Relaxed structures: La5Cu2Bi

In La5Cu2Bi, one La atom in 20 (12-fold site) was replaced by Ca, Y or Ba. All runs used one cell of 32 atoms, in which the atoms and the lattice relaxed.

La5Cu2Bi (I4/mcm), relaxed in r2SCAN:
{"group": "I4/mcm", "cell": {"a": 8.418, "c": 13.549}, "sites": [["Bi", "4a", 0, 0, 0.25], ["Cu", "8h", 0.1407, 0.3593, 0], ["La", "4c", 0, 0, 0], ["La", "16l", 0.1489, 0.3511, 0.36]]}

La5Cu2Bi (I4/mcm), relaxed in PBEsol:
{"group": "I4/mcm", "cell": {"a": 8.245, "c": 13.345}, "sites": [["Bi", "4a", 0, 0, 0.25], ["Cu", "8h", 0.1374, 0.3626, 0], ["La", "4c", 0, 0, 0], ["La", "16l", 0.1504, 0.3496, 0.3592]]}

La5Cu2Bi (I4/mcm), relaxed in HSE06:
{"group": "I4/mcm", "cell": {"a": 8.47, "c": 13.561}, "sites": [["Bi", "4a", 0, 0, 0.25], ["Cu", "8h", 0.1366, 0.3634, 0], ["La", "4c", 0, 0, 0], ["La", "16l", 0.1497, 0.3503, 0.3582]]}

Ca substituting for La (12-fold site) in La5Cu2Bi (I4/mcm), 1 in 20, relaxed in r2SCAN:
32
Lattice="-8.4239 -0.1559 -0.0059 -0.1559 -8.4239 -0.0059 0.0097 0.0097 13.5344" pbc="T T T"
Cu -7.471 -5.467 0.034
Cu -1.177 -3.181 0.04
Cu -5.31 -1.176 -0.002
La -5.58 -7.102 1.815
La -1.425 -5.559 1.806
La -2.812 -1.291 1.82
Ca -7.241 -3.107 2.087
Bi -4.307 -4.253 3.367
Bi -8.387 -0.173 3.367
La -5.355 -1.221 4.81
La -2.963 -7.096 4.887
La -7.286 -5.773 4.897
La -1.483 -2.996 4.903
La -4.674 -4.134 6.749
Cu -7.447 -3.314 6.729
La -8.268 -0.54 6.749
Cu -5.405 -7.364 6.757
Cu -1.279 -5.413 6.765
Cu -3.074 -1.115 6.763
La -2.978 -7.112 8.631
La -7.306 -5.751 8.633
La -1.461 -3.016 8.639
La -5.378 -1.244 8.706
Bi -4.335 -4.249 10.142
Bi -8.383 -0.201 10.142
La -1.444 -5.578 11.634
La -7.325 -3.191 11.627
La -5.58 -7.121 11.658
La -2.831 -1.29 11.664
Cu -3.145 -7.279 13.502
La -4.461 -3.953 13.52
La -8.087 -0.327 13.52

Ca substituting for La (12-fold site) in La5Cu2Bi (I4/mcm), 1 in 20, relaxed in PBEsol:
32
Lattice="-8.2306 -0.1203 -0.0031 -0.1203 -8.2306 -0.0031 0.0052 0.0052 13.3816" pbc="T T T"
Cu -7.296 -5.309 0.074
Cu -1.134 -3.121 0.077
La -5.462 -6.985 1.815
La -1.392 -5.447 1.839
La -2.809 -1.287 1.818
Ca -7.047 -2.992 2.067
Bi -4.203 -4.154 3.321
Bi -8.21 -0.148 3.321
La -2.847 -6.902 4.85
La -7.035 -5.615 4.808
La -1.439 -2.86 4.811
La -5.239 -1.183 4.795
Cu -7.31 -3.255 6.63
Cu -5.199 -7.152 6.715
Cu -1.143 -5.198 6.668
La -4.507 -3.957 6.658
Cu -2.976 -1.024 6.718
La -8.012 -0.452 6.658
La -2.848 -6.903 8.551
La -7.076 -5.576 8.565
La -1.401 -2.901 8.568
La -5.267 -1.212 8.626
Bi -4.217 -4.156 10.015
Bi -8.211 -0.162 10.015
La -5.474 -6.985 11.505
La -1.372 -5.427 11.52
La -7.111 -3.056 11.495
La -2.81 -1.298 11.508
Cu -3.088 -7.144 13.338
La -4.38 -3.961 13.34
La -8.016 -0.325 13.34
Cu -5.216 -1.161 13.356

Ca substituting for La (12-fold site) in La5Cu2Bi (I4/mcm), 1 in 20, relaxed in HSE06:
32
Lattice="-8.4799 -0.1496 -0.008 -0.1496 -8.4799 -0.008 0.013 0.013 13.5324" pbc="T T T"
Cu -7.523 -5.483 0.012
La -4.453 -3.981 0.007
Cu -1.168 -3.208 0.02
Cu -5.329 -1.164 -0.005
La -8.146 -0.288 0.007
La -5.586 -7.129 1.844
La -1.424 -5.59 1.824
La -2.814 -1.271 1.852
Ca -7.284 -3.119 2.082
Bi -4.316 -4.283 3.373
Bi -8.448 -0.151 3.373
La -5.414 -1.249 4.784
La -2.989 -7.154 4.856
La -7.353 -5.811 4.87
La -1.496 -3.038 4.878
Cu -7.467 -3.301 6.729
Cu -5.436 -7.433 6.751
Cu -1.293 -5.459 6.765
La -4.686 -4.221 6.752
Cu -3.118 -1.121 6.759
La -8.386 -0.521 6.752
La -7.37 -5.793 8.645
La -2.998 -7.163 8.663
La -1.478 -3.056 8.653
La -5.423 -1.258 8.723
Bi -4.351 -4.266 10.146
Bi -8.431 -0.186 10.146
La -5.588 -7.137 11.631
La -1.442 -5.607 11.591
La -7.36 -3.195 11.572
La -2.822 -1.273 11.639
Cu -3.157 -7.322 13.503

Y substituting for La (12-fold site) in La5Cu2Bi (I4/mcm), 1 in 20, relaxed in r2SCAN:
32
Lattice="-8.412 -0.1818 -0.0066 -0.1818 -8.412 -0.0066 0.012 0.012 13.5047" pbc="T T T"
Cu -5.323 -1.208 0.037
Cu -7.464 -5.424 0.14
Cu -1.127 -3.167 0.146
La -5.603 -7.086 1.823
La -2.789 -1.306 1.83
La -1.466 -5.581 1.894
Y -7.281 -3.166 2.015
Bi -4.365 -4.228 3.321
Bi -8.343 -0.25 3.321
La -3.028 -7.143 4.847
La -7.334 -5.754 4.847
La -5.351 -1.236 4.799
La -1.457 -3.037 4.853
Cu -1.343 -5.459 6.709
La -4.645 -4.173 6.707
Cu -7.371 -3.256 6.708
La -8.288 -0.53 6.707
Cu -5.445 -7.363 6.75
Cu -3.066 -1.148 6.757
La -3.014 -7.129 8.617
La -7.326 -5.742 8.595
La -1.445 -3.029 8.602
La -5.387 -1.272 8.703
Bi -4.325 -4.267 10.096
Bi -8.382 -0.21 10.096
La -5.587 -7.123 11.635
La -2.826 -1.29 11.642
La -1.436 -5.551 11.686
La -7.312 -3.197 11.66
La -4.442 -3.928 13.425
La -8.043 -0.327 13.425
Cu -3.156 -7.271 13.47

Y substituting for La (12-fold site) in La5Cu2Bi (I4/mcm), 1 in 20, relaxed in PBEsol:
32
Lattice="-8.2111 -0.1376 -0.0119 -0.1376 -8.2111 -0.0119 0.02 0.02 13.3758" pbc="T T T"
Cu -5.117 -1.08 0.015
Cu -7.296 -5.268 0.167
Cu -1.094 -3.122 0.179
La -5.464 -6.909 1.842
La -1.446 -5.483 1.9
La -2.734 -1.29 1.854
Y -7.072 -3.035 1.991
Bi -4.238 -4.101 3.266
Bi -8.138 -0.201 3.266
La -2.934 -6.971 4.776
La -7.104 -5.543 4.757
La -1.369 -2.93 4.769
La -5.241 -1.204 4.761
Cu -1.252 -5.289 6.629
La -4.416 -4.043 6.631
Cu -7.139 -3.103 6.6
La -8.08 -0.379 6.631
Cu -5.269 -7.159 6.693
Cu -2.985 -1.094 6.705
La -2.909 -6.946 8.537
La -7.096 -5.507 8.516
La -1.333 -2.921 8.528
La -5.28 -1.243 8.656
Bi -4.18 -4.157 9.975
Bi -8.194 -0.143 9.975
La -5.497 -6.909 11.503
La -2.735 -1.323 11.515
La -1.377 -5.414 11.615
La -7.066 -3.03 11.582
La -4.352 -3.836 13.237
La -7.872 -0.315 13.237
Cu -3.128 -7.164 13.324

Y substituting for La (12-fold site) in La5Cu2Bi (I4/mcm), 1 in 20, relaxed in HSE06:
32
Lattice="-8.4704 -0.1672 -0.0074 -0.1672 -8.4704 -0.0074 0.0132 0.0132 13.4802" pbc="T T T"
Cu -5.386 -1.235 0.038
Cu -7.496 -5.444 0.105
Cu -1.125 -3.177 0.113
La -5.603 -7.126 1.837
La -2.808 -1.284 1.844
La -1.447 -5.598 1.893
Y -7.324 -3.172 2.009
Bi -4.375 -4.263 3.332
Bi -8.415 -0.223 3.332
La -3.033 -7.184 4.823
La -7.373 -5.792 4.813
La -1.473 -3.054 4.82
La -5.414 -1.262 4.759
Cu -5.456 -7.43 6.733
Cu -1.316 -5.467 6.703
La -4.66 -4.223 6.709
Cu -7.444 -3.293 6.699
Cu -3.111 -1.137 6.74
La -8.375 -0.508 6.709
La -3.018 -7.17 8.63
La -7.37 -5.788 8.603
La -1.47 -3.052 8.61
La -5.43 -1.279 8.696
Bi -4.343 -4.284 10.094
Bi -8.436 -0.192 10.094
La -5.583 -7.159 11.586
La -1.427 -5.579 11.607
La -7.353 -3.201 11.572
La -2.84 -1.264 11.594
Cu -3.153 -7.305 13.449
La -4.427 -3.964 13.451
La -8.115 -0.275 13.451

Ba substituting for La (12-fold site) in La5Cu2Bi (I4/mcm), 1 in 20, relaxed in r2SCAN:
32
Lattice="-8.5077 -0.1496 -0.0063 -0.1496 -8.5077 -0.0063 0.0107 0.0107 13.4979" pbc="T T T"
La -1.466 -5.645 1.716
La -5.588 -7.17 1.836
La -2.841 -1.26 1.842
Ba -7.342 -3.163 2.09
Bi -0.156 -8.446 3.385
Bi -4.267 -4.335 3.385
La -5.424 -1.245 4.846
La -2.967 -7.146 4.933
La -7.315 -5.896 4.976
La -1.567 -2.987 4.982
La -4.783 -4.168 6.718
Cu -7.606 -3.427 6.708
La -8.347 -0.604 6.718
Cu -5.417 -7.462 6.774
Cu -1.244 -5.423 6.792
Cu -3.133 -1.088 6.78
La -2.968 -7.147 8.6
La -7.364 -5.852 8.628
La -1.523 -3.035 8.634
La -5.421 -1.242 8.711
Bi -4.387 -4.266 10.105
Bi -8.445 -0.208 10.105
La -7.404 -3.225 11.54
La -5.585 -7.132 11.626
La -1.486 -5.665 11.556
La -2.803 -1.256 11.632
Cu -7.534 -5.63 13.374
Cu -1.301 -3.206 13.38
Cu -5.262 -1.083 13.45
Cu -3.182 -7.361 13.469
La -4.439 -3.924 13.484
La -8.103 -0.26 13.484

Ba substituting for La (12-fold site) in La5Cu2Bi (I4/mcm), 1 in 20, relaxed in PBEsol:
32
Lattice="-8.2785 -0.0539 -0.0049 -0.0539 -8.2785 -0.0049 0.0082 0.0082 13.3773" pbc="T T T"
La -1.369 -5.481 1.702
La -5.397 -7.019 1.816
La -2.853 -1.231 1.821
Ba -7.09 -2.978 2.14
Bi -0.087 -8.183 3.328
Bi -4.07 -4.199 3.328
La -2.797 -6.909 4.946
La -6.931 -5.621 4.912
La -1.455 -2.765 4.917
La -5.302 -1.19 4.903
La -4.513 -3.912 6.58
Cu -7.351 -3.238 6.617
La -8.024 -0.4 6.58
Cu -1.063 -5.175 6.689
Cu -5.155 -7.188 6.82
Cu -3.022 -0.989 6.825
La -2.779 -6.891 8.578
La -7.065 -5.556 8.573
La -1.39 -2.899 8.578
La -5.312 -1.2 8.713
Bi -4.215 -4.136 9.997
Bi -8.248 -0.102 9.997
La -1.376 -5.488 11.443
La -7.141 -3.029 11.446
La -5.436 -6.95 11.468
La -2.784 -1.27 11.473
Cu -5.182 -1.07 13.226
Cu -3.075 -7.187 13.295
Cu -7.263 -5.406 13.287
Cu -1.24 -3.097 13.292
La -4.376 -3.913 13.36
La -8.025 -0.264 13.36

Ba substituting for La (12-fold site) in La5Cu2Bi (I4/mcm), 1 in 20, relaxed in HSE06:
32
Lattice="-8.5779 -0.1843 -0.0015 -0.1843 -8.5779 -0.0015 0.0033 0.0033 13.4683" pbc="T T T"
Cu -3.234 -7.43 -0.001
La -1.513 -5.709 1.781
La -5.625 -7.196 1.882
La -2.814 -1.244 1.883
Ba -7.418 -3.222 2.047
Bi -8.751 -8.715 3.387
Bi -4.334 -4.37 3.388
La -5.492 -1.296 4.786
La -3.041 -7.238 4.884
La -7.47 -5.993 4.942
La -1.612 -3.089 4.944
Cu -5.514 -7.576 6.735
La -4.845 -4.311 6.728
Cu -7.656 -3.46 6.733
Cu -3.195 -1.133 6.737
La -8.508 -0.648 6.728
Cu -1.324 -5.521 6.786
La -3.05 -7.247 8.602
La -7.491 -5.969 8.628
La -1.588 -3.11 8.63
La -5.486 -1.29 8.699
Bi -4.438 -4.316 10.096
Bi -8.513 -0.241 10.096
La -1.533 -5.73 11.513
La -7.483 -3.286 11.476
La -5.617 -7.166 11.592
La -2.785 -1.236 11.593
Cu -7.643 -5.678 13.353
Cu -1.297 -3.262 13.355
Cu -5.272 -1.075 13.449
La -4.428 -3.941 13.465
La -8.137 -0.231 13.465
